Computed properties of K2Hg3Sn2S8 (C2)

K2Hg3Sn2S8 was modelled from K2Hg3Ge2S8 (C2) by replacing Ge by Sn.

Quantum ESPRESSO relaxed the cell in PBEsol, with GBRV 1.5 ultrasoft PBEsol pseudopotentials, cutoffs of 60 Ry for the orbitals and 480 Ry for the density, and Gaussian smearing of 0.02 eV. That geometry also served for the hybrid PBE0@PBE (GPAW).

Computing times, on virtual CPUs of a shared server
Method | k-points | One run
PBEsol (Quantum ESPRESSO) | 4×4×3 | 6.8 min on 8 CPUs
r2SCAN+D3(BJ) (VASP) | 4×4×3 | not given
PBE0@PBE (GPAW) | 2×2×2 | not given
One run is the wall time to compute the 15-atom cell from scratch, at fixed geometry with those k-points, plus any analysis of its bands, orbitals and charges, which differs between methods.

Spin-orbit coupling is left out of the properties listed below, though the crystal holds Hg. The formation energy's elemental references include the S8 molecule.

{"space_group": "C2 (No. 5)", "abc_angstrom": [9.869, 8.506, 9.84], "angles": [90, 93.49, 90], "sites": [["S", "4c", 0.2341, 0.4936, 0.0599], ["S", "4c", 0.0288, 0.1818, 0.2586], ["S", "4c", 0.4359, 0.1766, 0.259], ["S", "4c", 0.2474, 0.4942, 0.4656], ["K", "4c", 0.2258, 0.8419, 0.2384], ["Sn", "4c", 0.2345, 0.3372, 0.2673], ["Hg", "2a", 0, 0.4907, 0], ["Hg", "2b", 0, 0.1592, 0.5], ["Hg", "2b", 0, 0.6356, 0.5]]}

Method | Band gap (eV) | Formation energy (eV/atom) | Volume per atom (Å³)
PBEsol | 1.27 | −0.553 | 27.48
PBE0@PBE | 2.89 | n/a | n/a

In PBEsol the gap is indirect; the valence edge is mainly S p. The machine-learned potential PET-OMat-S disagrees on the volume per atom, giving 29.94 Å³. r2SCAN+D3(BJ) in the program VASP disagrees on the formation energy, giving −0.707 eV/atom.

A sample of this composition has been made, with a cell that fits Aea2 (Liao et al., 2003).

At 0 K, the machine-learned potential PET-OMat-S finds no imaginary vibration in a supercell of 60 atoms.